Magnetic moments of Cs3NiGa4 (Pmmn)

The starting structure is that of K3AuGe4 (Pmmn), with Au replaced by Ni, K replaced by Cs, and Ge replaced by Ga.

Method
VASP relaxed the atoms and the lattice in PBE, with PBE PAW potentials (Ni_pv, Ga_d, Cs_sv), a 520 eV cutoff, Gaussian smearing of 0.1 eV and 4×2×5 k-points along the computed cell's own vectors. The spins are collinear and spin–orbit coupling is left out, so no moment has an orbital part. An atom's moment is the part within a sphere round it, so the atoms' moments needn't add up to the cell's.

Computing times, on virtual CPUs of a shared server
Method | k-points | Work | Runs | Total CPU time
PBE (VASP) | 4×2×5 | 1 cell of 16 atoms, relaxed | 5 | 6.5 h
A total includes any relaxation, mostly from another method's geometry, and further runs for band edges, spin states, other properties or references, whose cells and meshes can differ.

A machine-learned potential finds that the relaxed structure, once disturbed, distorts and gains about 18 meV per atom or more. The PBE formation energy is against the pure elements, each relaxed by the same method, and has no fitted corrections. In a test on known compounds, such values lay typically 0.05 eV per atom from measured enthalpies, and over 0.18 in one case of ten.

Structure
The crystal is orthorhombic, Pmmn (No. 59, origin choice 1), with a = 7.425 Å, b = 13.841 Å, c = 6.043 Å. These and the sites are of the conventional cell, and the computed one has 16 atoms.

Element | Site | Position | Spin moment in PBE (μB)
Ni | 2b | 0, 1/2, 0.2946 | 0.00
Ga | 4f | 0.3201, 0, 0.0307 | 0.00
Ga | 4e | 0, 0.3993, 0.6140 | 0.00
Cs | 2a | 0, 0, 0.5664 | 0.00
Cs | 4e | 0, 0.2285, 0.1501 | 0.00

Results
Net spin moment of the 16-atom cell: PBE gives 0.00 μB
Formation energy: PBE gives 0.043 eV/atom
Volume: PBE gives 38.81 Å³ per atom

In PBE the state given has no atom with a moment of 0.1 μB or more, and no gap or one of under 0.1 eV. Its spins started with sizes of 1.5 μB on Ni. The crystal was first relaxed from a start with parallel spins, and one other pattern of signs was then tried at that geometry. That ended with much the same moments as the first. An order that wasn't tried may lie lower. The relaxation kept the symmetry of the atoms and their starting spins. Any distortions of under 0.02 Å were then averaged out.

As the formation energy is positive, the crystal is unstable against its elements in this method.